Relaxed structures: CaLa2Ga3

A uniaxial stress strained CaLa2Ga3 along [001]. Positive strain is tensile. The atoms and the rest of the lattice relaxed, so that the only stress is the imposed one.

CaLa2Ga3 (P4/mmm), relaxed in PBEsol (our DFT code):
{"group": "P4/mmm", "cell": {"a": 3.623, "c": 11.362}, "sites": [["Ca", "1a", 0, 0, 0], ["Ga", "1d", 0.5, 0.5, 0.5], ["Ga", "2h", 0.5, 0.5, 0.1546], ["La", "2g", 0, 0, 0.3277]]}

CaLa2Ga3 (P4/mmm), relaxed in BEEF-vdW (VASP):
{"group": "P4/mmm", "cell": {"a": 3.738, "c": 11.432}, "sites": [["Ca", "1a", 0, 0, 0], ["Ga", "1d", 0.5, 0.5, 0.5], ["Ga", "2h", 0.5, 0.5, 0.1573], ["La", "2g", 0, 0, 0.3268]]}

CaLa2Ga3 (P4/mmm), relaxed in HSE06 (our DFT code):
{"group": "P4/mmm", "cell": {"a": 3.701, "c": 11.477}, "sites": [["Ca", "1a", 0, 0, 0], ["Ga", "1d", 0.5, 0.5, 0.5], ["Ga", "2h", 0.5, 0.5, 0.1524], ["La", "2g", 0, 0, 0.3267]]}

CaLa2Ga3 (P4/mmm), -2.4% uniaxial strain along [001], relaxed in r2SCAN (our DFT code):
{"group": "P4/mmm", "cell": {"a": 3.745, "c": 11.065}, "sites": [["Ca", "1a", 0, 0, 0], ["Ga", "1d", 0.5, 0.5, 0.5], ["Ga", "2h", 0.5, 0.5, 0.1541], ["La", "2g", 0, 0, 0.3258]]}

CaLa2Ga3 (P4/mmm), -2.4% uniaxial strain along [001], relaxed in PBEsol (our DFT code):
{"group": "P4/mmm", "cell": {"a": 3.665, "c": 11.09}, "sites": [["Ca", "1a", 0, 0, 0], ["Ga", "1d", 0.5, 0.5, 0.5], ["Ga", "2h", 0.5, 0.5, 0.1558], ["La", "2g", 0, 0, 0.3273]]}

CaLa2Ga3 (P4/mmm), -2.4% uniaxial strain along [001], relaxed in BEEF-vdW (VASP):
{"group": "P4/mmm", "cell": {"a": 3.772, "c": 11.158}, "sites": [["Ca", "1a", 0, 0, 0], ["Ga", "1d", 0.5, 0.5, 0.5], ["Ga", "2h", 0.5, 0.5, 0.1579], ["La", "2g", 0, 0, 0.3267]]}

CaLa2Ga3 (P4/mmm), -2.4% uniaxial strain along [001], relaxed in HSE06 (our DFT code):
{"group": "P4/mmm", "cell": {"a": 3.739, "c": 11.217}, "sites": [["Ca", "1a", 0, 0, 0], ["Ga", "1d", 0.5, 0.5, 0.5], ["Ga", "2h", 0.5, 0.5, 0.1547], ["La", "2g", 0, 0, 0.3252]]}

CaLa2Ga3 (P4/mmm), -1.2% uniaxial strain along [001], relaxed in r2SCAN (our DFT code):
{"group": "P4/mmm", "cell": {"a": 3.729, "c": 11.201}, "sites": [["Ca", "1a", 0, 0, 0], ["Ga", "1d", 0.5, 0.5, 0.5], ["Ga", "2h", 0.5, 0.5, 0.154], ["La", "2g", 0, 0, 0.326]]}

CaLa2Ga3 (P4/mmm), -1.2% uniaxial strain along [001], relaxed in PBEsol (our DFT code):
{"group": "P4/mmm", "cell": {"a": 3.643, "c": 11.226}, "sites": [["Ca", "1a", 0, 0, 0], ["Ga", "1d", 0.5, 0.5, 0.5], ["Ga", "2h", 0.5, 0.5, 0.1549], ["La", "2g", 0, 0, 0.3276]]}

CaLa2Ga3 (P4/mmm), -1.2% uniaxial strain along [001], relaxed in BEEF-vdW (VASP):
{"group": "P4/mmm", "cell": {"a": 3.755, "c": 11.295}, "sites": [["Ca", "1a", 0, 0, 0], ["Ga", "1d", 0.5, 0.5, 0.5], ["Ga", "2h", 0.5, 0.5, 0.1577], ["La", "2g", 0, 0, 0.3267]]}

CaLa2Ga3 (P4/mmm), -1.2% uniaxial strain along [001], relaxed in HSE06 (our DFT code):
{"group": "P4/mmm", "cell": {"a": 3.718, "c": 11.355}, "sites": [["Ca", "1a", 0, 0, 0], ["Ga", "1d", 0.5, 0.5, 0.5], ["Ga", "2h", 0.5, 0.5, 0.1531], ["La", "2g", 0, 0, 0.3257]]}

CaLa2Ga3 (P4/mmm), +1.2% uniaxial strain along [001], relaxed in r2SCAN (our DFT code):
{"group": "P4/mmm", "cell": {"a": 3.693, "c": 11.474}, "sites": [["Ca", "1a", 0, 0, 0], ["Ga", "1d", 0.5, 0.5, 0.5], ["Ga", "2h", 0.5, 0.5, 0.1538], ["La", "2g", 0, 0, 0.3266]]}

CaLa2Ga3 (P4/mmm), +1.2% uniaxial strain along [001], relaxed in PBEsol (our DFT code):
{"group": "P4/mmm", "cell": {"a": 3.603, "c": 11.499}, "sites": [["Ca", "1a", 0, 0, 0], ["Ga", "1d", 0.5, 0.5, 0.5], ["Ga", "2h", 0.5, 0.5, 0.1547], ["La", "2g", 0, 0, 0.3278]]}

CaLa2Ga3 (P4/mmm), +1.2% uniaxial strain along [001], relaxed in BEEF-vdW (VASP):
{"group": "P4/mmm", "cell": {"a": 3.719, "c": 11.57}, "sites": [["Ca", "1a", 0, 0, 0], ["Ga", "1d", 0.5, 0.5, 0.5], ["Ga", "2h", 0.5, 0.5, 0.1568], ["La", "2g", 0, 0, 0.327]]}

CaLa2Ga3 (P4/mmm), +1.2% uniaxial strain along [001], relaxed in HSE06 (our DFT code):
{"group": "P4/mmm", "cell": {"a": 3.681, "c": 11.63}, "sites": [["Ca", "1a", 0, 0, 0], ["Ga", "1d", 0.5, 0.5, 0.5], ["Ga", "2h", 0.5, 0.5, 0.1528], ["La", "2g", 0, 0, 0.3277]]}

CaLa2Ga3 (P4/mmm), +2.4% uniaxial strain along [001], relaxed in r2SCAN (our DFT code):
{"group": "P4/mmm", "cell": {"a": 3.674, "c": 11.61}, "sites": [["Ca", "1a", 0, 0, 0], ["Ga", "1d", 0.5, 0.5, 0.5], ["Ga", "2h", 0.5, 0.5, 0.154], ["La", "2g", 0, 0, 0.3268]]}

CaLa2Ga3 (P4/mmm), +2.4% uniaxial strain along [001], relaxed in PBEsol (our DFT code):
{"group": "P4/mmm", "cell": {"a": 3.584, "c": 11.635}, "sites": [["Ca", "1a", 0, 0, 0], ["Ga", "1d", 0.5, 0.5, 0.5], ["Ga", "2h", 0.5, 0.5, 0.155], ["La", "2g", 0, 0, 0.3278]]}

CaLa2Ga3 (P4/mmm), +2.4% uniaxial strain along [001], relaxed in BEEF-vdW (VASP):
{"group": "P4/mmm", "cell": {"a": 3.701, "c": 11.707}, "sites": [["Ca", "1a", 0, 0, 0], ["Ga", "1d", 0.5, 0.5, 0.5], ["Ga", "2h", 0.5, 0.5, 0.1568], ["La", "2g", 0, 0, 0.3282]]}

CaLa2Ga3 (P4/mmm), +2.4% uniaxial strain along [001], relaxed in HSE06 (our DFT code):
{"group": "P4/mmm", "cell": {"a": 3.665, "c": 11.768}, "sites": [["Ca", "1a", 0, 0, 0], ["Ga", "1d", 0.5, 0.5, 0.5], ["Ga", "2h", 0.5, 0.5, 0.154], ["La", "2g", 0, 0, 0.328]]}

CaLa2Ga3 (P4/mmm), +2.4% uniaxial strain along [001], other dimensions held, relaxed in r2SCAN (our DFT code):
{"group": "P4/mmm", "cell": {"a": 3.711, "c": 11.61}, "sites": [["Ca", "1a", 0, 0, 0], ["Ga", "1d", 0.5, 0.5, 0.5], ["Ga", "2h", 0.5, 0.5, 0.1551], ["La", "2g", 0, 0, 0.3269]]}

CaLa2Ga3 (P4/mmm), +2.4% uniaxial strain along [001], other dimensions held, relaxed in PBEsol (our DFT code):
{"group": "P4/mmm", "cell": {"a": 3.623, "c": 11.635}, "sites": [["Ca", "1a", 0, 0, 0], ["Ga", "1d", 0.5, 0.5, 0.5], ["Ga", "2h", 0.5, 0.5, 0.1561], ["La", "2g", 0, 0, 0.3281]]}

CaLa2Ga3 (P4/mmm), +2.4% uniaxial strain along [001], other dimensions held, relaxed in BEEF-vdW (VASP):
{"group": "P4/mmm", "cell": {"a": 3.738, "c": 11.707}, "sites": [["Ca", "1a", 0, 0, 0], ["Ga", "1d", 0.5, 0.5, 0.5], ["Ga", "2h", 0.5, 0.5, 0.158], ["La", "2g", 0, 0, 0.3283]]}

CaLa2Ga3 (P4/mmm), +2.4% uniaxial strain along [001], other dimensions held, relaxed in HSE06 (our DFT code):
{"group": "P4/mmm", "cell": {"a": 3.698, "c": 11.768}, "sites": [["Ca", "1a", 0, 0, 0], ["Ga", "1d", 0.5, 0.5, 0.5], ["Ga", "2h", 0.5, 0.5, 0.1544], ["La", "2g", 0, 0, 0.3278]]}
